Relaxed structures: CuGaO2

In CuGaO2, every O atom was replaced by S or Se. Each began in the structure of CuGaO2, and the atoms and the lattice relaxed within its symmetry.

CuGaS2 (R-3m), relaxed in HSE06:
{"group": "R-3m", "cell": {"a": 3.611, "c": 20.659}, "sites": [["Cu", "3a", 0, 0, 0], ["Ga", "3b", 0, 0, 0.5], ["S", "6c", 0, 0, 0.104]]}

CuGaSe2 (R-3m), unstable to distortion according to a learned potential, relaxed in HSE06:
{"group": "R-3m", "cell": {"a": 3.813, "c": 21.829}, "sites": [["Cu", "3a", 0, 0, 0], ["Ga", "3b", 0, 0, 0.5], ["Se", "6c", 0, 0, 0.104]]}
